MoWB2 (I41md)

MoWB2 was modelled from MoCrB2 (I41md; itself made from CrB by substitution) by replacing Cr by W.

VASP relaxed the cell in PBE, with PBE PAW potentials (B, Mo_sv, W_sv), a 520 eV cutoff, Gaussian smearing of 0.1 eV. A copy was also relaxed with the machine-learned potential MACE-MPA-0.

Computing times, on virtual CPUs of a shared server
Method | k-points | One run
PBE (VASP) | 11×11×11 | 3.6 min on 1 CPU
LAK (VASP) | 11×11×11 | 7.1 min on 2 CPUs
MACE-MPA-0 | n/a | under 1 s on 1 CPU
One run is the wall time to compute the 8-atom cell from scratch, at fixed geometry with those k-points, plus any analysis of its bands, orbitals and charges, which differs between methods.

The density of states is a broadened average over interpolated bands, and can be 20% or more from the value at the Fermi level itself.

The crystal is tetragonal (I41md). Its primitive cell in extended XYZ format, in Å:
8
Lattice="0 -3.1343 0 -3.1343 0 0 1.5671 -1.5671 -8.5104" pbc="T T T"
B -1.567 -1.567 -6.902
B -1.567 -3.134 -2.647
B 0 -1.567 -5.859
B -1.567 -1.567 -1.603
W 0 -3.134 -0.907
W -1.567 -3.134 -5.162
Mo 0 -1.567 -3.353
Mo 0 -3.134 -7.608

At 0 K, MACE-MPA-0 finds no imaginary vibration in a supercell of 32 atoms.

Method | Formation energy (eV/atom) | Volume per atom (Å³) | Bulk modulus (GPa) | Density of states at E_F (states/eV per atom)
PBE | −0.447 | 10.45 | n/a | 0.33
MACE-MPA-0 | −0.467 | 10.47 | 398 | n/a

It has no band gap in PBE, and the states at the Fermi level are mainly Mo d and W d.